Monoclinic Ni2BC from first principles

This crystal was built from NiB (Cmcm) by making a 2 + 2 superlattice of B and C (001) planes.

r2SCAN: meta-GGA DFT (our DFT code), gave the structure
PBEsol: plane-wave DFT (our DFT code), relaxed for itself
RPA@r2SCAN: random-phase approximation (VASP), at the r2SCAN geometry

Computing times, on virtual CPUs of a shared AMD EPYC server
Method | k-points | One run
r2SCAN (our DFT code) | 14×14×7 | 1.9 min on 1 CPU
PBEsol (our DFT code) | 14×14×7 | 94 s on 1 CPU
MS-B86bl (VASP) | 14×14×7 | not given
RPA@r2SCAN (VASP) | n/a | not given
One run is the wall time to compute the 8-atom cell from scratch, at fixed geometry with those k-points, plus any analysis of its bands, orbitals and charges, which differs between methods. The RPA's time for a cell covers about twenty starts of its program, on the primitive cell and several k-meshes, which count as one run.

The properties listed below are for a state with no moment on Ni. The formation energy's elemental references include diamond-cubic C. The RPA's numerical error is about 5 meV per atom in a crystal with a clear gap and 15 in one without, or at times three times that, so it doesn't resolve smaller differences. Its formation energies count from magnetic elements whose own energies can be 0.1 to 0.2 eV per atom off. The density of states is a broadened average over interpolated bands, and can be 20% or more from the value at the Fermi level itself.

{"space_group": "C2/m (No. 12)", "abc_angstrom": [7.18, 3.224, 5.616], "angles": [90, 94.54, 90], "sites": [["C", "4i", 0.4622, 0, 0.3788], ["B", "4i", 0.5707, 0, 0.139], ["Ni", "4i", 0.1927, 0, 0.3434], ["Ni", "4i", 0.8641, 0, 0.1186]]}

At 0 K, PBEsol finds no imaginary vibration at the zone centre. In r2SCAN it is unstable against its elements.

Formation energy (eV/atom): r2SCAN gives 0.162, PBEsol gives 0.122, RPA@r2SCAN gives 0.210
Volume per atom (Å³): r2SCAN gives 8.10, PBEsol gives 7.98
Bulk modulus (GPa): r2SCAN gives 232, PBEsol gives 244
Density of states within 0.4 eV of E_F (states/eV per atom): r2SCAN gives 0.44, PBEsol gives 0.45
Shear modulus (GPa): r2SCAN gives 77, PBEsol gives 80

It has no band gap in r2SCAN, and the states at the Fermi level are mainly Ni d.